Relaxed structures: In2S3

In In2S3, one In atom in 16 (site 2 of 3) was replaced by Hg or Pb. All runs used one cell of 40 atoms, in which the atoms and the lattice relaxed.

In2S3 (I41/amd), relaxed in HISS:
{"group": "I4_1/amd", "origin": 2, "cell": {"a": 7.62, "c": 32.404}, "sites": [["In", "8c", 0, 0, 0], ["In", "8e", 0, 0.25, 0.2045], ["In", "16h", 0, 0.0175, 0.668], ["S", "16h", 0, 0.0061, 0.7494], ["S", "16h", 0, 0.014, 0.0774], ["S", "16h", 0, 0.0214, 0.4128]]}

In2S3 (I41/amd), relaxed in HSE06:
{"group": "I4_1/amd", "origin": 2, "cell": {"a": 7.671, "c": 32.622}, "sites": [["In", "8c", 0, 0, 0], ["In", "8e", 0, 0.25, 0.2044], ["In", "16h", 0, 0.0177, 0.6681], ["S", "16h", 0, 0.0065, 0.7494], ["S", "16h", 0, 0.0134, 0.0775], ["S", "16h", 0, 0.0218, 0.4127]]}

Hg substituting for In (site 2 of 3) in In2S3 (I41/amd), 1 in 16, spin-polarized, relaxed in r2SCAN:
{"group": "Imm2", "cell": {"a": 7.65, "b": 7.68, "c": 32.844}, "sites": [["Hg", "2b", 0, 0.5, 0.8296], ["In", "2a", 0, 0, 0.0791], ["In", "2a", 0, 0, 0.4197], ["In", "2b", 0, 0.5, 0.1694], ["In", "4c", 0.2334, 0, 0.5428], ["In", "4c", 0.237, 0.5, 0.7074], ["In", "4c", 0.2458, 0, 0.8761], ["In", "4d", 0, 0.2356, 0.9567], ["In", "4d", 0, 0.2513, 0.6245], ["In", "4d", 0, 0.2582, 0.2929], ["S", "4c", 0.2252, 0, 0.2866], ["S", "4c", 0.2302, 0.5, 0.9624], ["S", "4c", 0.2329, 0.5, 0.2977], ["S", "4c", 0.2388, 0, 0.9548], ["S", "4c", 0.2421, 0, 0.6236], ["S", "4c", 0.2442, 0.5, 0.6257], ["S", "4d", 0, 0.2316, 0.2111], ["S", "4d", 0, 0.2381, 0.547], ["S", "4d", 0, 0.2383, 0.8776], ["S", "4d", 0, 0.2583, 0.3745], ["S", "4d", 0, 0.2642, 0.702], ["S", "4d", 0, 0.2719, 0.0377]]}

Hg substituting for In (site 2 of 3) in In2S3 (I41/amd), 1 in 16, spin-polarized, relaxed in PBEsol:
{"group": "Imm2", "cell": {"a": 7.609, "b": 7.625, "c": 32.69}, "sites": [["Hg", "2a", 0, 0, 0.8298], ["In", "2a", 0, 0, 0.1695], ["In", "2b", 0, 0.5, 0.0791], ["In", "2b", 0, 0.5, 0.42], ["In", "4c", 0.2332, 0.5, 0.5426], ["In", "4c", 0.2356, 0, 0.7075], ["In", "4c", 0.2465, 0.5, 0.8762], ["In", "4d", 0, 0.2408, 0.2929], ["In", "4d", 0, 0.2488, 0.6246], ["In", "4d", 0, 0.2668, 0.9566], ["S", "4c", 0.226, 0.5, 0.2868], ["S", "4c", 0.2286, 0, 0.9624], ["S", "4c", 0.2349, 0, 0.2976], ["S", "4c", 0.2417, 0.5, 0.9548], ["S", "4c", 0.242, 0.5, 0.6234], ["S", "4c", 0.2439, 0, 0.6259], ["S", "4d", 0, 0.2275, 0.0375], ["S", "4d", 0, 0.2384, 0.7023], ["S", "4d", 0, 0.2417, 0.3743], ["S", "4d", 0, 0.26, 0.5468], ["S", "4d", 0, 0.2614, 0.8773], ["S", "4d", 0, 0.2695, 0.2114]]}

Hg substituting for In (site 2 of 3) in In2S3 (I41/amd), 1 in 16, spin-polarized, relaxed in r2SCAN+rVV10:
{"group": "Imm2", "cell": {"a": 7.608, "b": 7.637, "c": 32.659}, "sites": [["Hg", "2a", 0, 0, 0.8297], ["In", "2a", 0, 0, 0.1695], ["In", "2b", 0, 0.5, 0.0791], ["In", "2b", 0, 0.5, 0.4196], ["In", "4c", 0.2323, 0.5, 0.5425], ["In", "4c", 0.235, 0, 0.7078], ["In", "4c", 0.2462, 0.5, 0.876], ["In", "4d", 0, 0.2401, 0.2925], ["In", "4d", 0, 0.2488, 0.6246], ["In", "4d", 0, 0.2658, 0.957], ["S", "4c", 0.2253, 0.5, 0.2869], ["S", "4c", 0.2297, 0, 0.9621], ["S", "4c", 0.2364, 0, 0.297], ["S", "4c", 0.2419, 0.5, 0.9553], ["S", "4c", 0.2422, 0.5, 0.6234], ["S", "4c", 0.2441, 0, 0.6259], ["S", "4d", 0, 0.2277, 0.0379], ["S", "4d", 0, 0.2393, 0.7027], ["S", "4d", 0, 0.2415, 0.3742], ["S", "4d", 0, 0.2591, 0.5465], ["S", "4d", 0, 0.2616, 0.8777], ["S", "4d", 0, 0.2692, 0.211]]}

Pb substituting for In (site 2 of 3) in In2S3 (I41/amd), 1 in 16, relaxed in r2SCAN:
{"group": "Imm2", "cell": {"a": 7.721, "b": 7.741, "c": 32.673}, "sites": [["In", "2a", 0, 0, 0.8318], ["In", "2b", 0, 0.5, 0.0785], ["In", "2b", 0, 0.5, 0.4208], ["In", "4c", 0.2279, 0, 0.7083], ["In", "4c", 0.2286, 0.5, 0.5409], ["In", "4c", 0.2497, 0.5, 0.8756], ["In", "4d", 0, 0.235, 0.2947], ["In", "4d", 0, 0.2454, 0.6226], ["In", "4d", 0, 0.2701, 0.9575], ["Pb", "2a", 0, 0, 0.1714], ["S", "4c", 0.2263, 0, 0.9612], ["S", "4c", 0.2314, 0.5, 0.6214], ["S", "4c", 0.2323, 0.5, 0.2899], ["S", "4c", 0.2348, 0, 0.2978], ["S", "4c", 0.2377, 0.5, 0.9534], ["S", "4c", 0.2446, 0, 0.6253], ["S", "4d", 0, 0.2269, 0.0378], ["S", "4d", 0, 0.237, 0.7015], ["S", "4d", 0, 0.2423, 0.3754], ["S", "4d", 0, 0.2592, 0.8766], ["S", "4d", 0, 0.26, 0.5444], ["S", "4d", 0, 0.2903, 0.2146]]}

Pb substituting for In (site 2 of 3) in In2S3 (I41/amd), 1 in 16, relaxed in PBEsol:
{"group": "Imm2", "cell": {"a": 7.678, "b": 7.695, "c": 32.512}, "sites": [["In", "2a", 0, 0, 0.8317], ["In", "2b", 0, 0.5, 0.0784], ["In", "2b", 0, 0.5, 0.4208], ["In", "4c", 0.2268, 0, 0.7083], ["In", "4c", 0.2279, 0.5, 0.5409], ["In", "4c", 0.2497, 0.5, 0.8756], ["In", "4d", 0, 0.2344, 0.2945], ["In", "4d", 0, 0.245, 0.6226], ["In", "4d", 0, 0.2708, 0.9577], ["Pb", "2a", 0, 0, 0.1715], ["S", "4c", 0.2251, 0, 0.9613], ["S", "4c", 0.2311, 0.5, 0.6214], ["S", "4c", 0.2312, 0.5, 0.2896], ["S", "4c", 0.2364, 0, 0.2976], ["S", "4c", 0.2396, 0.5, 0.9536], ["S", "4c", 0.2443, 0, 0.6255], ["S", "4d", 0, 0.2256, 0.0378], ["S", "4d", 0, 0.2391, 0.7015], ["S", "4d", 0, 0.2417, 0.3752], ["S", "4d", 0, 0.2582, 0.5442], ["S", "4d", 0, 0.2598, 0.8767], ["S", "4d", 0, 0.2913, 0.2145]]}

Pb substituting for In (site 2 of 3) in In2S3 (I41/amd), 1 in 16, relaxed in r2SCAN+rVV10:
{"group": "Imm2", "cell": {"a": 7.68, "b": 7.702, "c": 32.479}, "sites": [["In", "2a", 0, 0, 0.8318], ["In", "2b", 0, 0.5, 0.0785], ["In", "2b", 0, 0.5, 0.4207], ["In", "4c", 0.2264, 0, 0.7086], ["In", "4c", 0.2278, 0.5, 0.5407], ["In", "4c", 0.2498, 0.5, 0.8756], ["In", "4d", 0, 0.2339, 0.2942], ["In", "4d", 0, 0.2453, 0.6227], ["In", "4d", 0, 0.2711, 0.9579], ["Pb", "2a", 0, 0, 0.1716], ["S", "4c", 0.2257, 0, 0.9609], ["S", "4c", 0.2316, 0.5, 0.2901], ["S", "4c", 0.2316, 0.5, 0.6213], ["S", "4c", 0.2373, 0, 0.2971], ["S", "4c", 0.2402, 0.5, 0.9539], ["S", "4c", 0.2444, 0, 0.6255], ["S", "4d", 0, 0.2262, 0.0381], ["S", "4d", 0, 0.2399, 0.7021], ["S", "4d", 0, 0.2419, 0.3751], ["S", "4d", 0, 0.2576, 0.5439], ["S", "4d", 0, 0.2597, 0.8767], ["S", "4d", 0, 0.2912, 0.2142]]}

Pb substituting for In (site 2 of 3) in In2S3 (I41/amd), 1 in 16, relaxed in HSE06:
{"group": "Imm2", "cell": {"a": 7.711, "b": 7.736, "c": 32.651}, "sites": [["In", "2a", 0, 0, 0.0785], ["In", "2a", 0, 0, 0.4208], ["In", "2b", 0, 0.5, 0.8316], ["In", "4c", 0.2278, 0.5, 0.708], ["In", "4c", 0.2292, 0, 0.5412], ["In", "4c", 0.2495, 0, 0.8755], ["In", "4d", 0, 0.2301, 0.9573], ["In", "4d", 0, 0.254, 0.6227], ["In", "4d", 0, 0.2645, 0.2949], ["Pb", "2b", 0, 0.5, 0.172], ["S", "4c", 0.2264, 0.5, 0.9614], ["S", "4c", 0.2322, 0, 0.2896], ["S", "4c", 0.233, 0.5, 0.2982], ["S", "4c", 0.2334, 0, 0.6216], ["S", "4c", 0.2361, 0, 0.9529], ["S", "4c", 0.2441, 0.5, 0.6251], ["S", "4d", 0, 0.2086, 0.2146], ["S", "4d", 0, 0.2378, 0.545], ["S", "4d", 0, 0.241, 0.8764], ["S", "4d", 0, 0.2575, 0.3754], ["S", "4d", 0, 0.2644, 0.7011], ["S", "4d", 0, 0.2727, 0.0375]]}
